Relaxed structures: Cs2SrMgBi2

In Cs2SrMgBi2, every Mg atom was replaced by Zn, Cd or Pb. Each began in the structure of Cs2SrMgBi2, and the atoms and the lattice relaxed within its symmetry.

Cs2SrMgBi2 (P-4m2), relaxed in PBEsol+D3 (GPAW):
{"group": "P-4m2", "cell": {"a": 5.3, "c": 8.896}, "sites": [["Bi", "2g", 0, 0.5, 0.7995], ["Cs", "2g", 0, 0.5, 0.3612], ["Mg", "1b", 0.5, 0.5, 0], ["Sr", "1a", 0, 0, 0]]}

Cs2SrMgBi2 (P-4m2), relaxed in LAK (VASP):
{"group": "P-4m2", "cell": {"a": 5.467, "c": 9.294}, "sites": [["Bi", "2g", 0, 0.5, 0.7998], ["Cs", "2g", 0, 0.5, 0.3561], ["Mg", "1b", 0.5, 0.5, 0], ["Sr", "1a", 0, 0, 0]]}

Cs2SrMgBi2 (P-4m2), relaxed in HSE12 (our DFT code):
{"group": "P-4m2", "cell": {"a": 5.39, "c": 9.145}, "sites": [["Bi", "2g", 0, 0.5, 0.804], ["Cs", "2g", 0, 0.5, 0.3565], ["Mg", "1b", 0.5, 0.5, 0], ["Sr", "1a", 0, 0, 0]]}

Cs2SrZnBi2 (P-4m2), unstable to distortion according to a learned potential, relaxed in PBEsol (our DFT code):
{"group": "P-4m2", "cell": {"a": 5.193, "c": 9.018}, "sites": [["Bi", "2g", 0, 0.5, 0.7998], ["Cs", "2g", 0, 0.5, 0.3518], ["Sr", "1a", 0, 0, 0], ["Zn", "1b", 0.5, 0.5, 0]]}

Cs2SrZnBi2 (P-4m2), unstable to distortion according to a learned potential, relaxed in PBEsol+D3 (GPAW):
{"group": "P-4m2", "cell": {"a": 5.154, "c": 8.923}, "sites": [["Bi", "2g", 0, 0.5, 0.7985], ["Cs", "2g", 0, 0.5, 0.3567], ["Sr", "1a", 0, 0, 0], ["Zn", "1b", 0.5, 0.5, 0]]}

Cs2SrZnBi2 (P-4m2), unstable to distortion according to a learned potential, relaxed in LAK (VASP):
{"group": "P-4m2", "cell": {"a": 5.381, "c": 9.306}, "sites": [["Bi", "2g", 0, 0.5, 0.7994], ["Cs", "2g", 0, 0.5, 0.3524], ["Sr", "1a", 0, 0, 0], ["Zn", "1b", 0.5, 0.5, 0]]}

Cs2SrZnBi2 (P-4m2), unstable to distortion according to a learned potential, relaxed in HSE12 (our DFT code):
{"group": "P-4m2", "cell": {"a": 5.272, "c": 9.202}, "sites": [["Bi", "2g", 0, 0.5, 0.8035], ["Cs", "2g", 0, 0.5, 0.3514], ["Sr", "1a", 0, 0, 0], ["Zn", "1b", 0.5, 0.5, 0]]}

Cs2SrZnBi2 (P-4m2), unstable to distortion according to a learned potential, relaxed in HSE06 (our DFT code):
{"group": "P-4m2", "cell": {"a": 5.279, "c": 9.219}, "sites": [["Bi", "2g", 0, 0.5, 0.8033], ["Cs", "2g", 0, 0.5, 0.3511], ["Sr", "1a", 0, 0, 0], ["Zn", "1b", 0.5, 0.5, 0]]}

Cs2SrCdBi2 (P-4m2), relaxed in PBEsol (our DFT code):
{"group": "P-4m2", "cell": {"a": 5.261, "c": 9.06}, "sites": [["Bi", "2g", 0, 0.5, 0.7968], ["Cd", "1b", 0.5, 0.5, 0], ["Cs", "2g", 0, 0.5, 0.3527], ["Sr", "1a", 0, 0, 0]]}

Cs2SrCdBi2 (P-4m2), relaxed in PBEsol+D3 (GPAW):
{"group": "P-4m2", "cell": {"a": 5.219, "c": 8.971}, "sites": [["Bi", "2g", 0, 0.5, 0.7957], ["Cd", "1b", 0.5, 0.5, 0], ["Cs", "2g", 0, 0.5, 0.3578], ["Sr", "1a", 0, 0, 0]]}

Cs2SrCdBi2 (P-4m2), relaxed in LAK (VASP):
{"group": "P-4m2", "cell": {"a": 5.451, "c": 9.367}, "sites": [["Bi", "2g", 0, 0.5, 0.796], ["Cd", "1b", 0.5, 0.5, 0], ["Cs", "2g", 0, 0.5, 0.3539], ["Sr", "1a", 0, 0, 0]]}

Cs2SrCdBi2 (P-4m2), relaxed in HSE12 (our DFT code):
{"group": "P-4m2", "cell": {"a": 5.342, "c": 9.227}, "sites": [["Bi", "2g", 0, 0.5, 0.8006], ["Cd", "1b", 0.5, 0.5, 0], ["Cs", "2g", 0, 0.5, 0.3528], ["Sr", "1a", 0, 0, 0]]}

Cs2SrCdBi2 (P-4m2), relaxed in HSE06 (our DFT code):
{"group": "P-4m2", "cell": {"a": 5.349, "c": 9.245}, "sites": [["Bi", "2g", 0, 0.5, 0.8005], ["Cd", "1b", 0.5, 0.5, 0], ["Cs", "2g", 0, 0.5, 0.3525], ["Sr", "1a", 0, 0, 0]]}

Cs2SrPbBi2 (P-4m2), relaxed in PBEsol (our DFT code):
{"group": "P-4m2", "cell": {"a": 5.564, "c": 8.842}, "sites": [["Bi", "2g", 0, 0.5, 0.8], ["Cs", "2g", 0, 0.5, 0.3516], ["Pb", "1b", 0.5, 0.5, 0], ["Sr", "1a", 0, 0, 0]]}

Cs2SrPbBi2 (P-4m2), relaxed in PBEsol+D3 (GPAW):
{"group": "P-4m2", "cell": {"a": 5.548, "c": 8.706}, "sites": [["Bi", "2g", 0, 0.5, 0.8006], ["Cs", "2g", 0, 0.5, 0.355], ["Pb", "1b", 0.5, 0.5, 0], ["Sr", "1a", 0, 0, 0]]}

Cs2SrPbBi2 (P-4m2), relaxed in LAK (VASP):
{"group": "P-4m2", "cell": {"a": 5.682, "c": 9.342}, "sites": [["Bi", "2g", 0, 0.5, 0.7933], ["Cs", "2g", 0, 0.5, 0.3552], ["Pb", "1b", 0.5, 0.5, 0], ["Sr", "1a", 0, 0, 0]]}

Cs2SrPbBi2 (P-4m2), relaxed in HSE12 (our DFT code):
{"group": "P-4m2", "cell": {"a": 5.639, "c": 9.035}, "sites": [["Bi", "2g", 0, 0.5, 0.8028], ["Cs", "2g", 0, 0.5, 0.3542], ["Pb", "1b", 0.5, 0.5, 0], ["Sr", "1a", 0, 0, 0]]}

Cs2SrPbBi2 (P-4m2), relaxed in HSE06 (our DFT code):
{"group": "P-4m2", "cell": {"a": 5.644, "c": 9.044}, "sites": [["Bi", "2g", 0, 0.5, 0.8028], ["Cs", "2g", 0, 0.5, 0.3538], ["Pb", "1b", 0.5, 0.5, 0], ["Sr", "1a", 0, 0, 0]]}

Cs2SrCdBi2 (P-4m2), held on the lattice of Cs2SrMgBi2, relaxed in r2SCAN (our DFT code):
{"group": "P-4m2", "cell": {"a": 5.403, "c": 9.14}, "sites": [["Bi", "2g", 0, 0.5, 0.8005], ["Cd", "1b", 0.5, 0.5, 0], ["Cs", "2g", 0, 0.5, 0.3522], ["Sr", "1a", 0, 0, 0]]}

Cs2SrCdBi2 (P-4m2), held on the lattice of Cs2SrMgBi2, relaxed in PBEsol (our DFT code):
{"group": "P-4m2", "cell": {"a": 5.33, "c": 8.983}, "sites": [["Bi", "2g", 0, 0.5, 0.7983], ["Cd", "1b", 0.5, 0.5, 0], ["Cs", "2g", 0, 0.5, 0.3506], ["Sr", "1a", 0, 0, 0]]}

Cs2SrCdBi2 (P-4m2), held on the lattice of Cs2SrMgBi2, relaxed in PBEsol+D3 (GPAW):
{"group": "P-4m2", "cell": {"a": 5.301, "c": 8.891}, "sites": [["Bi", "2g", 0, 0.5, 0.7975], ["Cd", "1b", 0.5, 0.5, 0], ["Cs", "2g", 0, 0.5, 0.3554], ["Sr", "1a", 0, 0, 0]]}

Cs2SrCdBi2 (P-4m2), held on the lattice of Cs2SrMgBi2, relaxed in LAK (VASP):
{"group": "P-4m2", "cell": {"a": 5.468, "c": 9.289}, "sites": [["Bi", "2g", 0, 0.5, 0.7957], ["Cd", "1b", 0.5, 0.5, 0], ["Cs", "2g", 0, 0.5, 0.3534], ["Sr", "1a", 0, 0, 0]]}

Cs2SrCdBi2 (P-4m2), held on the lattice of Cs2SrMgBi2, relaxed in HSE12 (our DFT code):
{"group": "P-4m2", "cell": {"a": 5.391, "c": 9.141}, "sites": [["Bi", "2g", 0, 0.5, 0.8012], ["Cd", "1b", 0.5, 0.5, 0], ["Cs", "2g", 0, 0.5, 0.3519], ["Sr", "1a", 0, 0, 0]]}

Cs2SrCdBi2 (P-4m2), held on the lattice of Cs2SrMgBi2, relaxed in HSE06 (our DFT code):
{"group": "P-4m2", "cell": {"a": 5.396, "c": 9.157}, "sites": [["Bi", "2g", 0, 0.5, 0.801], ["Cd", "1b", 0.5, 0.5, 0], ["Cs", "2g", 0, 0.5, 0.3517], ["Sr", "1a", 0, 0, 0]]}
